Relaxed structures: LuAlO3

In LuAlO3, a fraction x of the Lu atoms was replaced by Ga. Every composition used one cell of 10 atoms with 2 of these sites, and the atoms and the lattice relaxed.

LuAlO3 (R32), relaxed in PBEsol (CP2K):
{"group": "R32", "cell": {"a": 5.26, "c": 13.81}, "sites": [["Al", "6c", 0, 0, 0.3978], ["Lu", "6c", 0, 0, 0.1086], ["O", "9d", 0, 0.6643, 0], ["O", "9e", 0, 0.2695, 0.5]]}

LuGaAl2O6 (R3), relaxed in LDA (VASP):
{"group": "R3", "cell": {"a": 5.036, "c": 13.239}, "sites": [["Al", "3a", 0, 0, 0.3991], ["Al", "3a", 0, 0, 0.6051], ["Ga", "3a", 0, 0, 0.1004], ["Lu", "3a", 0, 0, 0.8809], ["O", "9b", 0.0138, 0.6766, 0.6712], ["O", "9b", 0.0805, 0.3669, 0.167]]}

LuGaAl2O6 (R3), relaxed in PBEsol (CP2K):
{"group": "R3", "cell": {"a": 5.093, "c": 13.427}, "sites": [["Al", "3a", 0, 0, 0.3946], ["Al", "3a", 0, 0, 0.6008], ["Ga", "3a", 0, 0, 0.899], ["Lu", "3a", 0, 0, 0.1172], ["O", "9b", 0.005, 0.6579, 0.6627], ["O", "9b", 0.0348, 0.4104, 0.1668]]}

GaAlO3 (R32), relaxed in PBEsol (CP2K):
{"group": "R32", "cell": {"a": 4.92, "c": 13.28}, "sites": [["Al", "6c", 0, 0, 0.3967], ["Ga", "6c", 0, 0, 0.1047], ["O", "9d", 0, 0.6846, 0], ["O", "9e", 0, 0.2927, 0.5]]}
